Relaxed structures: LiMnPO4

The Li and Mn atoms of LiMnPO4 were arranged in different patterns on the sites that they share. All patterns used one cell of 14 atoms with 4 of these sites, and the atoms and the lattice relaxed.

LiMnPO4 (P-42c), spin-polarized, relaxed in PBEsol (VASP):
{"group": "P-42c", "cell": {"a": 4.834, "c": 7.474}, "sites": [["Li", "2e", 0, 0, 0], ["Mn", "2f", 0.5, 0.5, 0], ["O", "8n", 0.1844, 0.3114, 0.1316], ["P", "2d", 0, 0.5, 0.25]]}

LiMnPO4 (P-421m), spin-polarized, not the ground state, relaxed in PBEsol (VASP):
{"group": "P-42_1m", "cell": {"a": 4.936, "c": 7.198}, "sites": [["Li", "2b", 0, 0, 0.5], ["Mn", "2a", 0, 0, 0], ["O", "4e", 0.1811, 0.3189, 0.1293], ["O", "4e", 0.1873, 0.6873, 0.3715], ["P", "2c", 0, 0.5, 0.2638]]}
